CsRbSbTlCl6 (F-43m)

This crystal was derived from Cs2ScTlCl6 (Fm-3m) by replacing 50% of the Cs by Rb in an ordered pattern, then replacing Sc by Sb.

How was it computed?
PBEsol: plane-wave DFT (GPAW), gave the structure
PBE0: hybrid DFT (VASP), at the PBEsol geometry
PET-MAD-S 1.6: machine-learned potential, relaxed for itself

Computing times, on virtual CPUs of a shared server
Method | k-points | One run
PBEsol (GPAW) | 4×4×4 | 3.9 min on 2 CPUs
r2SCAN (GPAW) | 4×4×4 | 9.5 min on 2 CPUs
PBE0 (VASP) | 2×2×2 | not given
PET-MAD-S 1.6 | n/a | under 1 s on 1 CPU
One run is the wall time to compute the 10-atom cell from scratch, at fixed geometry with those k-points, plus any analysis of its bands, orbitals and charges, which differs between methods.

A machine-learned potential finds that this structure, once disturbed, distorts and gains at least 23 meV per atom. Spin-orbit coupling is left out of the properties listed below, though the crystal holds Tl.

What does the calculation predict?
Property | Method and value
Band gap (eV) | PBEsol gives 1.10, PBE0 gives 2.48
Formation energy (eV/atom) | PBEsol gives −1.403, PET-MAD-S 1.6 gives −1.574
Volume per atom (Å³) | PBEsol gives 34.47, PET-MAD-S 1.6 gives 35.64
Harmonic-mean electron mass (m_e) | PBEsol gives 0.218
Harmonic-mean hole mass (m_e) | PBEsol gives 0.12
Highest TO phonon at Γ (cm⁻¹) | PBEsol gives 263, PET-MAD-S 1.6 gives 262

In PBEsol the gap is direct; the valence edge is mainly Cl p and Tl s.

What is known of its stability?
At 0 K, PBEsol finds it unstable, with imaginary vibration at the zone centre (down to 50i cm⁻¹).

Where are the atoms?
The crystal is cubic, F-43m (No. 216), with a = 11.130 Å. Its sites are Cl 24f (0, 0, 0.2359); Sb 4a (0, 0, 0); Rb 4c (1/4, 1/4, 1/4); Cs 4d (1/4, 1/4, 3/4); Tl 4b (0, 0, 1/2). Tl has 6 Cl at 2.94 Å; Sb has 6 Cl at 2.63 Å.